Relaxed structures: Nb5Ru

A uniaxial stress strained Nb5Ru along [100]. Positive strain is tensile. The atoms and the rest of the lattice relaxed, so that the only stress is the imposed one.

Nb5Ru (P4/mmm), relaxed in rVV10 (VASP):
{"group": "P4/mmm", "cell": {"a": 3.273, "c": 9.923}, "sites": [["Nb", "1a", 0, 0, 0], ["Nb", "2g", 0, 0, 0.34], ["Nb", "2h", 0.5, 0.5, 0.1692], ["Ru", "1d", 0.5, 0.5, 0.5]]}

Nb5Ru (P4/mmm), relaxed in mBEEF (VASP):
{"group": "P4/mmm", "cell": {"a": 3.216, "c": 9.744}, "sites": [["Nb", "1a", 0, 0, 0], ["Nb", "2g", 0, 0, 0.34], ["Nb", "2h", 0.5, 0.5, 0.1691], ["Ru", "1d", 0.5, 0.5, 0.5]]}

Nb5Ru (P4/mmm), relaxed in HSE06 (our DFT code):
{"group": "P4/mmm", "cell": {"a": 3.213, "c": 9.899}, "sites": [["Nb", "1a", 0, 0, 0], ["Nb", "2g", 0, 0, 0.3414], ["Nb", "2h", 0.5, 0.5, 0.1688], ["Ru", "1d", 0.5, 0.5, 0.5]]}

Nb5Ru (P4/mmm), -0.8% uniaxial strain along [100], relaxed in r2SCAN (our DFT code):
{"group": "Pmmm", "cell": {"a": 3.214, "b": 3.253, "c": 9.852}, "sites": [["Nb", "1a", 0, 0, 0], ["Nb", "2q", 0, 0, 0.3405], ["Nb", "2t", 0.5, 0.5, 0.1693], ["Ru", "1h", 0.5, 0.5, 0.5]]}

Nb5Ru (P4/mmm), -0.8% uniaxial strain along [100], relaxed in PBEsol (our DFT code):
{"group": "Pmmm", "cell": {"a": 3.19, "b": 3.228, "c": 9.751}, "sites": [["Nb", "1a", 0, 0, 0], ["Nb", "2q", 0, 0, 0.3402], ["Nb", "2t", 0.5, 0.5, 0.1693], ["Ru", "1h", 0.5, 0.5, 0.5]]}

Nb5Ru (P4/mmm), -0.8% uniaxial strain along [100], relaxed in rVV10 (VASP):
{"group": "Pmmm", "cell": {"a": 3.247, "b": 3.286, "c": 9.942}, "sites": [["Nb", "1a", 0, 0, 0], ["Nb", "2q", 0, 0, 0.3401], ["Nb", "2t", 0.5, 0.5, 0.1693], ["Ru", "1h", 0.5, 0.5, 0.5]]}

Nb5Ru (P4/mmm), -0.8% uniaxial strain along [100], relaxed in mBEEF (VASP):
{"group": "Pmmm", "cell": {"a": 3.19, "b": 3.229, "c": 9.761}, "sites": [["Nb", "1a", 0, 0, 0], ["Nb", "2q", 0, 0, 0.34], ["Nb", "2t", 0.5, 0.5, 0.1692], ["Ru", "1h", 0.5, 0.5, 0.5]]}

Nb5Ru (P4/mmm), -0.8% uniaxial strain along [100], relaxed in HSE06 (our DFT code):
{"group": "Pmmm", "cell": {"a": 3.187, "b": 3.231, "c": 9.899}, "sites": [["Nb", "1a", 0, 0, 0], ["Nb", "2q", 0, 0, 0.3413], ["Nb", "2t", 0.5, 0.5, 0.1688], ["Ru", "1h", 0.5, 0.5, 0.5]]}

Nb5Ru (P4/mmm), +0.8% uniaxial strain along [100], relaxed in r2SCAN (our DFT code):
{"group": "Pmmm", "cell": {"a": 3.226, "b": 3.265, "c": 9.818}, "sites": [["Nb", "1a", 0, 0, 0], ["Nb", "2q", 0, 0, 0.3405], ["Nb", "2t", 0.5, 0.5, 0.1693], ["Ru", "1h", 0.5, 0.5, 0.5]]}

Nb5Ru (P4/mmm), +0.8% uniaxial strain along [100], relaxed in PBEsol (our DFT code):
{"group": "Pmmm", "cell": {"a": 3.204, "b": 3.242, "c": 9.716}, "sites": [["Nb", "1a", 0, 0, 0], ["Nb", "2q", 0, 0, 0.3403], ["Nb", "2t", 0.5, 0.5, 0.1692], ["Ru", "1h", 0.5, 0.5, 0.5]]}

Nb5Ru (P4/mmm), +0.8% uniaxial strain along [100], relaxed in rVV10 (VASP):
{"group": "Pmmm", "cell": {"a": 3.261, "b": 3.299, "c": 9.904}, "sites": [["Nb", "1a", 0, 0, 0], ["Nb", "2q", 0, 0, 0.34], ["Nb", "2t", 0.5, 0.5, 0.1692], ["Ru", "1h", 0.5, 0.5, 0.5]]}

Nb5Ru (P4/mmm), +0.8% uniaxial strain along [100], relaxed in mBEEF (VASP):
{"group": "Pmmm", "cell": {"a": 3.203, "b": 3.241, "c": 9.731}, "sites": [["Nb", "1a", 0, 0, 0], ["Nb", "2q", 0, 0, 0.34], ["Nb", "2t", 0.5, 0.5, 0.1691], ["Ru", "1h", 0.5, 0.5, 0.5]]}

Nb5Ru (P4/mmm), +0.8% uniaxial strain along [100], relaxed in HSE06 (our DFT code):
{"group": "Pmmm", "cell": {"a": 3.201, "b": 3.239, "c": 9.865}, "sites": [["Nb", "1a", 0, 0, 0], ["Nb", "2q", 0, 0, 0.3411], ["Nb", "2t", 0.5, 0.5, 0.1688], ["Ru", "1h", 0.5, 0.5, 0.5]]}

Nb5Ru (P4/mmm), +1.6% uniaxial strain along [100], relaxed in r2SCAN (our DFT code):
{"group": "Pmmm", "cell": {"a": 3.214, "b": 3.291, "c": 9.802}, "sites": [["Nb", "1a", 0, 0, 0], ["Nb", "2q", 0, 0, 0.3406], ["Nb", "2t", 0.5, 0.5, 0.1693], ["Ru", "1h", 0.5, 0.5, 0.5]]}

Nb5Ru (P4/mmm), +1.6% uniaxial strain along [100], relaxed in PBEsol (our DFT code):
{"group": "Pmmm", "cell": {"a": 3.192, "b": 3.267, "c": 9.7}, "sites": [["Nb", "1a", 0, 0, 0], ["Nb", "2q", 0, 0, 0.3403], ["Nb", "2t", 0.5, 0.5, 0.1692], ["Ru", "1h", 0.5, 0.5, 0.5]]}

Nb5Ru (P4/mmm), +1.6% uniaxial strain along [100], relaxed in rVV10 (VASP):
{"group": "Pmmm", "cell": {"a": 3.248, "b": 3.325, "c": 9.885}, "sites": [["Nb", "1a", 0, 0, 0], ["Nb", "2q", 0, 0, 0.3401], ["Nb", "2t", 0.5, 0.5, 0.1692], ["Ru", "1h", 0.5, 0.5, 0.5]]}

Nb5Ru (P4/mmm), +1.6% uniaxial strain along [100], relaxed in mBEEF (VASP):
{"group": "Pmmm", "cell": {"a": 3.191, "b": 3.267, "c": 9.715}, "sites": [["Nb", "1a", 0, 0, 0], ["Nb", "2q", 0, 0, 0.34], ["Nb", "2t", 0.5, 0.5, 0.1692], ["Ru", "1h", 0.5, 0.5, 0.5]]}

Nb5Ru (P4/mmm), +1.6% uniaxial strain along [100], relaxed in HSE06 (our DFT code):
{"group": "Pmmm", "cell": {"a": 3.187, "b": 3.264, "c": 9.824}, "sites": [["Nb", "1a", 0, 0, 0], ["Nb", "2q", 0, 0, 0.3408], ["Nb", "2t", 0.5, 0.5, 0.1688], ["Ru", "1h", 0.5, 0.5, 0.5]]}

Nb5Ru (P4/mmm), +1.6% uniaxial strain along [100], other dimensions held, relaxed in r2SCAN (our DFT code):
{"group": "Pmmm", "cell": {"a": 3.239, "b": 3.291, "c": 9.834}, "sites": [["Nb", "1a", 0, 0, 0], ["Nb", "2q", 0, 0, 0.3406], ["Nb", "2t", 0.5, 0.5, 0.1693], ["Ru", "1h", 0.5, 0.5, 0.5]]}

Nb5Ru (P4/mmm), +1.6% uniaxial strain along [100], other dimensions held, relaxed in PBEsol (our DFT code):
{"group": "Pmmm", "cell": {"a": 3.216, "b": 3.267, "c": 9.733}, "sites": [["Nb", "1a", 0, 0, 0], ["Nb", "2q", 0, 0, 0.3404], ["Nb", "2t", 0.5, 0.5, 0.1693], ["Ru", "1h", 0.5, 0.5, 0.5]]}

Nb5Ru (P4/mmm), +1.6% uniaxial strain along [100], other dimensions held, relaxed in rVV10 (VASP):
{"group": "Pmmm", "cell": {"a": 3.273, "b": 3.325, "c": 9.923}, "sites": [["Nb", "1a", 0, 0, 0], ["Nb", "2q", 0, 0, 0.3401], ["Nb", "2t", 0.5, 0.5, 0.1692], ["Ru", "1h", 0.5, 0.5, 0.5]]}

Nb5Ru (P4/mmm), +1.6% uniaxial strain along [100], other dimensions held, relaxed in mBEEF (VASP):
{"group": "Pmmm", "cell": {"a": 3.216, "b": 3.267, "c": 9.746}, "sites": [["Nb", "1a", 0, 0, 0], ["Nb", "2q", 0, 0, 0.3401], ["Nb", "2t", 0.5, 0.5, 0.1692], ["Ru", "1h", 0.5, 0.5, 0.5]]}

Nb5Ru (P4/mmm), +1.6% uniaxial strain along [100], other dimensions held, relaxed in HSE06 (our DFT code):
{"group": "Pmmm", "cell": {"a": 3.213, "b": 3.264, "c": 9.9}, "sites": [["Nb", "1a", 0, 0, 0], ["Nb", "2q", 0, 0, 0.3413], ["Nb", "2t", 0.5, 0.5, 0.1688], ["Ru", "1h", 0.5, 0.5, 0.5]]}
